Relaxed structures: MgEu

Films of MgEu with (110) faces were cut to different thicknesses. Each has the bulk's composition, and bare surfaces. The in-plane lattice was held at the bulk's, and all atoms relaxed.

The (110) surface of MgEu (Pm-3m), 11.3 Å film, spin-polarized, relaxed in PBE (VASP):
8
Lattice="3.9997 0 0 0 5.6564 0 0 0 21.4838" pbc="T T F"
Eu 2 0 6.502
Mg 0 2.828 6.657
Mg 0 0 9.27
Eu 2 2.828 9.353
Eu 2 0 12.131
Mg 0 2.828 12.214
Mg 0 0 14.827
Eu 2 2.828 14.981
